Crystal record: AuAg3In2 (Pm)

The starting structure is that of Ag (R-3m), with 1/3 of the Ag replaced by In and 1/6 of the Ag replaced by Au in one ordered arrangement.

r2SCAN: meta-GGA DFT, gave the structure
HSE06: hybrid DFT, relaxed for itself

Computing times, on virtual CPUs of a shared AMD EPYC server
Method | k-points | One run
r2SCAN | 8×11×5 | 2.5 min on 1 CPU
r2SCAN+rVV10 | 8×11×5 | 68 s on 1 CPU
HSE06 | 7×9×4 | 93 s on 4 CPUs
One run is the wall time to compute the 6-atom cell from scratch, at fixed geometry with those k-points, plus any analysis of its bands, orbitals and charges, which differs between methods.

The plasma energy is the unscreened one, from the bands' slopes on the Fermi surface, which was sampled on a fine grid of its own, and not on the k-mesh. It is not the plasmon's energy, which is shifted by transitions between bands. Among metals that have been measured, Drude fits to optical data mostly come within 10% of such values for simple and noble metals. They are up to about 40% lower for transition metals and their compounds, and lower still for strongly correlated ones. The mean over directions is a root mean square. Spin-orbit coupling can matter with Au: in tests on metals with 5d elements, it lowered the plasma energy by 5% typically and 17% at most. The resistivity is only the part that phonons cause in a perfect, ordered crystal, by the Boltzmann equation with harmonic phonons and no thermal expansion. In tests, half of 74 compounds measured 1.1 to 2 times r2SCAN's value, or 1.2 to 2.1 times PBEsol's, in part from their defects. A quarter measured more, carbides often several times as much, and a few about a third less than was computed. Spin-orbit coupling is left out, and can matter with Au: in tests with Ta, W, Re, Ir and Pt, leaving it out put the resistivity 4 to 36% low. The mean over directions is the inverse of the mean conductivity, and is near a polycrystal's value. HSE06 tends to make a metal's bands too wide and its moments too large, so a GGA is often nearer to measurement.

The crystal is monoclinic (Pm). Its primitive cell in extended XYZ format, in Å:
6
Lattice="5.0238 0 -0.0434 0 3.2118 0 -1.7365 0 7.1198" pbc="T T T"
Ag 0.105 0 4.71
Ag 0.727 1.606 7.086
Ag 0.76 1.606 2.36
In 3.277 0 6.994
In 3.233 0 2.439
Au 2.535 1.606 4.739

At 0 K, r2SCAN finds no imaginary vibration in a supercell of 96 atoms, though the machine-learned potential SevenNet-l3i5 finds a vibration that is very soft or unstable.

Property | Method and value
Formation energy (eV/atom) | r2SCAN gives −0.062, HSE06 gives −0.080
Volume per atom (Å³) | r2SCAN gives 19.11, HSE06 gives 19.31
Resistivity from phonons at 300 K (mean over directions), in μΩ cm | r2SCAN gives 12.2
Drude plasma energy (mean over directions), in eV | r2SCAN gives 6.64

It has no band gap in r2SCAN. It has none in HSE06 either.